Magnetic moments of RbK3EuBr6 (R-3c)

The starting structure is that of Rb4TmI6 (R-3c), with Tm replaced by Eu, I replaced by Br, and the Rb on one of its sites replaced by K.

VASP relaxed the atoms and the lattice in PBE+U, with PBE PAW potentials (K_sv, Br, Rb_sv, Eu), a 520 eV cutoff, Gaussian smearing of 0.05 eV, U = 6 eV on Eu f and 3×3×3 k-points along the computed cell's own vectors. The spins are collinear and spin–orbit coupling is left out, so no moment has an orbital part. An atom's moment is the part within a sphere round it, so the atoms' moments needn't add up to the cell's. In a test, a search of spin orders like the one below ended with antiparallel spins for three in four known antiferromagnets, and with parallel ones for seven in eight ferromagnets.

Computing times, on virtual CPUs of a shared Intel Xeon server
Method | k-points | Work | Runs | Total CPU time
PBE+U (VASP) | 3×3×3 | 1 cell of 22 atoms, relaxed | 3 | 2.5 h
A total includes any relaxation, mostly from another method's geometry, and further runs for band edges, spin states, other properties or references, whose cells and meshes can differ.

The PBE+U formation energy is against the pure elements, each relaxed by the same method. It includes the fitted corrections of Wang et al. (2021) that the Materials Project uses: −0.534 eV for each Br. In a test on known compounds, such values lay typically 0.05 eV per atom from measured enthalpies, and over 0.18 in one case of ten. It doesn't show whether the crystal is stable against other compounds.

Net spin moment of the 22-atom cell: PBE+U gives 14.00 μB
Formation energy: PBE+U gives −2.126 eV/atom
Volume: PBE+U gives 38.54 Å³ per atom

In PBE+U the state given has parallel spins, and a gap at the computed k-points. Its spins started with sizes of 7 μB on Eu. The crystal was first relaxed from a start with parallel spins, and one other pattern of signs was then tried at that geometry. The first state is the one given. The other had antiparallel spins that cancel, and lay within 1 meV per atom of Eu of it, above or below. So small a difference leaves the true order open. The relaxation kept the symmetry of the atoms and their starting spins. Any distortions of under 0.02 Å were then averaged out.

The crystal is trigonal, R-3c (No. 167, hexagonal axes), with a = 13.306 Å, c = 16.590 Å. These and the sites are of the conventional cell, and the computed one has 22 atoms.

Element | Site | Position | Spin moment in PBE+U (μB)
K | 18e | 0, 0.3712, 1/4 | 0.00
Br | 36f | 0.2017, 0.0367, 0.1044 | −0.01
Rb | 6a | 0, 0, 1/4 | 0.00
Eu | 6b | 0, 0, 0 | 6.74